Relaxed structures: In3PAs2

One point defect at a time was put into In3PAs2: P vacancy; In vacancy (next to 6 As); As interstitial. The perfect cell has 24 atoms. Its lattice was held, and the atoms relaxed.

In3PAs2 (P-3m1), relaxed in PBEsol:
{"group": "P-3m1", "cell": {"a": 3.943, "c": 9.719}, "sites": [["As", "2d", "1/3", "2/3", 0.669], ["In", "1b", 0, 0, 0.5], ["In", "2d", "1/3", "2/3", 0.157], ["P", "1a", 0, 0, 0]]}

A neutral P vacancy in In3PAs2 (P-3m1), 24-atom cell, relaxed in PBEsol:
{"group": "P-3m1", "cell": {"a": 7.887, "c": 9.719}, "sites": [["As", "2d", "1/3", "2/3", 0.3422], ["As", "6i", 0.1643, 0.3286, 0.675], ["In", "1b", 0, 0, 0.5], ["In", "2d", "1/3", "2/3", 0.8416], ["In", "3f", 0, 0.5, 0.5], ["In", "6i", 0.1735, 0.3471, 0.1646], ["P", "3e", 0, 0.5, 0]]}

A neutral In vacancy (next to 6 As) in In3PAs2 (P-3m1), 24-atom cell, relaxed in PBEsol:
23
Lattice="7.8868 0 0 -3.9434 6.8302 0 0 0 9.7193" pbc="T T T"
P 3.801 0.005 0.016
P 7.746 0.003 0.016
P 5.692 3.358 0.079
In -0.05 2.281 1.54
In -2.032 5.691 1.535
In 1.937 5.665 1.563
In 4.112 2.149 1.75
As 2.023 1.195 3.151
As 3.951 4.531 3.214
As -0.031 4.572 3.24
As 6.136 1.004 3.361
In 3.885 0.002 4.876
In 1.923 3.439 4.867
In 5.865 3.397 4.882
As 2.192 5.829 6.39
As 0.008 2.305 6.535
As 3.913 2.263 6.51
As -1.921 5.64 6.601
In 0.167 4.686 8.002
In 1.91 1.144 8.214
In 5.881 1.17 8.186
In 3.893 4.552 8.212
P 1.747 3.477 9.672
